Ti6Mn3Tl2In (Cmmm)

Ti6Mn3Tl2In was modelled from Ti2MnIn (P4/mmm) by replacing 66.7% of the In by Tl in an ordered pattern.

How was it computed?
r2SCAN: meta-GGA DFT (our DFT code), gave the structure
PBEsol: plane-wave DFT (our DFT code), relaxed for itself
MACE-MPA-0: machine-learned potential, relaxed for itself

Computing times, on virtual CPUs of a shared AMD EPYC server
Method | k-points | One run
r2SCAN (our DFT code) | 7×7×5 | 1.9 min on 1 CPU
PBEsol (our DFT code) | 7×7×5 | 65 s on 1 CPU
rSCAN (VASP) | 7×7×5 | not given
MACE-MPA-0 | n/a | under 1 s on 1 CPU
One run is the wall time to compute the 12-atom cell from scratch, at fixed geometry with those k-points, plus any analysis of its bands, orbitals and charges, which differs between methods.

The properties listed below are for a state with no moment on Mn. The formation energy's elemental references include antiferromagnetic fcc Mn. The density of states is a broadened average over interpolated bands, and can be 20% or more from the value at the Fermi level itself.

Where are the atoms?
The crystal is orthorhombic (Cmmm). Its primitive cell in extended XYZ format, in Å:
12
Lattice="3.052 3.052 0 -6.1063 3.0543 0 0 0 6.9551" pbc="T T T"
Ti -3.053 6.105 1.39
Ti -3.055 3.055 1.39
Ti -0.001 3.053 1.383
Ti -3.053 6.105 5.565
Ti -3.055 3.055 5.565
Ti -0.001 3.053 5.573
Mn -4.578 4.578 0
Mn -1.53 4.582 0
Mn -1.527 1.527 0
Tl 1.501 1.551 3.478
Tl -1.502 4.554 3.478
In -1.527 1.527 3.478

What does the calculation predict?
Property | r2SCAN | PBEsol | MACE-MPA-0
Formation energy (eV/atom) | −0.089 | −0.195 | −0.144
Volume per atom (Å³) | 16.20 | 15.86 | 16.51
Bulk modulus (GPa) | n/a | 130 | 94
Density of states within 0.4 eV of E_F (states/eV per atom) | 0.57 | 0.65 | n/a
Shear modulus (GPa) | n/a | 51 | 28
Debye temperature from elasticity (K) | n/a | 324 | 245

It has no band gap in r2SCAN, and the states at the Fermi level are mainly Ti d.

What is known of its stability?
At 0 K, r2SCAN finds no imaginary vibration at the zone centre.